Relaxed structures: NaBiF2Br2

Biaxial strain was applied to NaBiF2Br2 in the (001) plane. Positive strain is tensile. The atoms and the rest of the lattice relaxed, so that the only stress is the imposed one.

NaBiF2Br2 (P4mm), -1% biaxial strain in the (001) plane, relaxed in PBE (GPAW):
{"group": "P4mm", "cell": {"a": 4.061, "c": 7.308}, "sites": [["Bi", "1a", 0, 0, 0.1867], ["Br", "1a", 0, 0, 0.6283], ["Br", "1b", 0.5, 0.5, 0.3532], ["F", "2c", 0, 0.5, 0.0146], ["Na", "1b", 0.5, 0.5, 0.8025]]}

NaBiF2Br2 (P4mm), +1% biaxial strain in the (001) plane, relaxed in PBE (GPAW):
{"group": "P4mm", "cell": {"a": 4.143, "c": 7.103}, "sites": [["Bi", "1a", 0, 0, 0.189], ["Br", "1a", 0, 0, 0.623], ["Br", "1b", 0.5, 0.5, 0.3521], ["F", "2c", 0, 0.5, 0.0132], ["Na", "1b", 0.5, 0.5, 0.8095]]}

NaBiF2Br2 (P4mm), +2% biaxial strain in the (001) plane, relaxed in PBE (GPAW) (doubtful):
{"group": "P4mm", "cell": {"a": 4.184, "c": 7.016}, "sites": [["Bi", "1a", 0, 0, 0.1893], ["Br", "1a", 0, 0, 0.6213], ["Br", "1b", 0.5, 0.5, 0.3516], ["F", "2c", 0, 0.5, 0.0126], ["Na", "1b", 0.5, 0.5, 0.8126]]}

NaBiF2Br2 (P4mm), +2% biaxial strain in the (001) plane, other dimensions held, relaxed in PBE (GPAW):
{"group": "P4mm", "cell": {"a": 4.184, "c": 7.199}, "sites": [["Bi", "1a", 0, 0, 0.1896], ["Br", "1a", 0, 0, 0.6164], ["Br", "1b", 0.5, 0.5, 0.3488], ["F", "2c", 0, 0.5, 0.0153], ["Na", "1b", 0.5, 0.5, 0.8145]]}
